CrV2S6 (C2/m)

This crystal was derived from MnV2S6 (C2/m) by replacing Mn by Fe, then replacing Fe by Cr.

How was it computed?
The geometry is from r2SCAN+D3(BJ) (VASP, 500 eV cutoff) under symmetry constraints.

Computing times, on virtual CPUs of a shared Intel Xeon server
Method | k-points | One run
r2SCAN+D3(BJ) (VASP) | 9×5×9 | not given
MS-PBEl (VASP) | 9×5×9 | not given
PBEsol+DMFT (w2dynamics) | 12×6×12 | 24 min on 8 CPUs
One run is the wall time to compute the 9-atom cell from scratch, at fixed geometry with those k-points, plus any analysis of its bands, orbitals and charges, which differs between methods. DMFT's k-points and times are for primitive cells, which can have fewer atoms, and one run covers its bands and all the iterations of its loop.

The properties listed below are for a state with no moment on Cr. The formation energy's elemental references include the S8 molecule. The density of states is a broadened average over interpolated bands, and can be 20% or more from the value at the Fermi level itself.

Where are the atoms?
{"space_group": "C2/m (No. 12)", "abc_angstrom": [14.99, 3.126, 6.945], "angles": [90, 111.21, 90], "sites": [["S", "4i", 0.1641, 0, 0.0774], ["S", "4i", 0.1708, 0, 0.5711], ["S", "4i", 0.4957, 0, 0.2428], ["V", "4i", 0.6528, 0, 0.3097], ["Cr", "2a", 0, 0, 0]]}

What does the calculation predict?
Property | r2SCAN+D3(BJ)
Formation energy (eV/atom) | −0.907
Volume per atom (Å³) | 16.86
Density of states at E_F (states/eV per atom) | 0.42

It has no band gap in r2SCAN+D3(BJ), and the states at the Fermi level are mainly V d and Cr d. With 12×6×12 k-points in place of 9×5×9, r2SCAN+D3(BJ) gives a density of states at E_F of 0.47 states/eV per atom. Dynamical mean-field theory (PBEsol+DMFT in w2dynamics; U = 4.5 eV and J = 0.7 eV on Cr d; U = 4.9 eV and J = 0.64 eV on V d; a static U of 3 eV on S p) describes the paramagnet at 600 K. Such results depend on U and J, and some true Mott insulators stay metals. The paramagnet is a metal whose quasiparticles are damped, so its mass enhancement is rough. It has a mass enhancement of 1.6 and unscreened d moments of up to 1.2 μB.